Relaxed structures: TiNb2TaC4

One point defect at a time was put into TiNb2TaC4: Nb-on-Ti antisite; Ta vacancy. The perfect cell has 32 atoms. Its lattice was held, and the atoms relaxed.

A neutral Nb-on-Ti antisite in TiNb2TaC4 (P2/m), 32-atom cell, relaxed in r2SCAN (VASP):
{"group": "C2/m", "cell": {"a": 10.877, "b": 12.563, "c": 6.286, "beta": 125.18}, "sites": [["C", "4i", 0.2475, 0, 0.7453], ["C", "4i", 0.2494, 0, 0.2519], ["C", "8j", 0.001, 0.125, 0.2559], ["C", "8j", 0.0012, 0.3736, 0.2534], ["C", "8j", 0.2471, 0.2502, 0.7449], ["Nb", "2a", 0, 0, 0], ["Nb", "2b", 0, 0.5, 0], ["Nb", "2d", 0, 0.5, 0.5], ["Nb", "4g", 0, 0.2509, 0], ["Nb", "8j", 0.2487, 0.1254, 0.9981], ["Ta", "8j", 0.2485, 0.1254, 0.4996], ["Ti", "2c", 0, 0, 0.5], ["Ti", "4h", 0, 0.2497, 0.5]]}

A neutral Nb-on-Ti antisite in TiNb2TaC4 (P2/m), 32-atom cell, relaxed in PBE (VASP):
{"group": "C2/m", "cell": {"a": 10.886, "b": 12.578, "c": 6.292, "beta": 125.19}, "sites": [["C", "4i", 0.2475, 0, 0.7458], ["C", "4i", 0.2495, 0, 0.2515], ["C", "8j", 0.0008, 0.125, 0.2556], ["C", "8j", 0.001, 0.3736, 0.2531], ["C", "8j", 0.2472, 0.2502, 0.7454], ["Nb", "2a", 0, 0, 0], ["Nb", "2b", 0, 0.5, 0], ["Nb", "2d", 0, 0.5, 0.5], ["Nb", "4g", 0, 0.2506, 0], ["Nb", "8j", 0.2489, 0.1254, 0.9982], ["Ta", "8j", 0.2487, 0.1254, 0.4997], ["Ti", "2c", 0, 0, 0.5], ["Ti", "4h", 0, 0.2497, 0.5]]}

A neutral Ta vacancy in TiNb2TaC4 (P2/m), 32-atom cell, relaxed in r2SCAN (VASP):
{"group": "C2/m", "cell": {"a": 10.877, "b": 12.563, "c": 6.286, "beta": 125.18}, "sites": [["C", "4i", 0.2458, 0.5, 0.2463], ["C", "4i", 0.2499, 0.5, 0.7456], ["C", "8j", 0.0013, 0.1291, 0.247], ["C", "8j", 0.0019, 0.3756, 0.2546], ["C", "8j", 0.2494, 0.2495, 0.7456], ["Nb", "2a", 0, 0, 0], ["Nb", "2b", 0, 0.5, 0], ["Nb", "4g", 0, 0.2571, 0], ["Nb", "8j", 0.2405, 0.1224, 0.9862], ["Ta", "2d", 0, 0.5, 0.5], ["Ta", "4h", 0, 0.2474, 0.5], ["Ti", "8j", 0.2422, 0.1233, 0.4937]]}

A neutral Ta vacancy in TiNb2TaC4 (P2/m), 32-atom cell, relaxed in PBE (VASP):
{"group": "C2/m", "cell": {"a": 10.886, "b": 12.578, "c": 6.292, "beta": 125.19}, "sites": [["C", "4i", 0.2465, 0.5, 0.2473], ["C", "4i", 0.25, 0.5, 0.7459], ["C", "8j", 0.0013, 0.1282, 0.2477], ["C", "8j", 0.0019, 0.3755, 0.254], ["C", "8j", 0.2497, 0.2496, 0.7459], ["Nb", "2a", 0, 0, 0], ["Nb", "2b", 0, 0.5, 0], ["Nb", "4g", 0, 0.2562, 0], ["Nb", "8j", 0.2417, 0.1227, 0.9877], ["Ta", "2d", 0, 0.5, 0.5], ["Ta", "4h", 0, 0.2475, 0.5], ["Ti", "8j", 0.243, 0.1235, 0.4944]]}
